Relaxed structures: ZnGe2SnO5

In ZnGe2SnO5, every Ge atom was replaced by Mg, Cu, Cd or Pb. Each began in the structure of ZnGe2SnO5, and the atoms and the lattice relaxed within its symmetry.

ZnMg2SnO5 (P3m1), unstable to distortion according to a learned potential, relaxed in rev-vdW-DF2 (VASP):
{"group": "P3m1", "cell": {"a": 3.316, "c": 11.286}, "sites": [["Mg", "1b", "1/3", "2/3", 0.9566], ["Mg", "1c", "2/3", "1/3", 0.184], ["O", "1a", 0, 0, 0.9123], ["O", "1b", "1/3", "2/3", 0.1388], ["O", "1b", "1/3", "2/3", 0.5864], ["O", "1c", "2/3", "1/3", 0.3657], ["O", "1c", "2/3", "1/3", 0.7522], ["Sn", "1a", 0, 0, 0.6922], ["Zn", "1a", 0, 0, 0.4118]]}

ZnCd2SnO5 (P3m1), held on the lattice of ZnGe2SnO5, relaxed in rev-vdW-DF2 (VASP):
{"group": "P3m1", "cell": {"a": 3.207, "c": 15.106}, "sites": [["Cd", "1b", "1/3", "2/3", 0.9433], ["Cd", "1c", "2/3", "1/3", 0.1401], ["O", "1a", 0, 0, 0.0272], ["O", "1b", "1/3", "2/3", 0.2185], ["O", "1b", "1/3", "2/3", 0.5891], ["O", "1c", "2/3", "1/3", 0.3687], ["O", "1c", "2/3", "1/3", 0.7249], ["Sn", "1a", 0, 0, 0.6544], ["Zn", "1a", 0, 0, 0.3337]]}
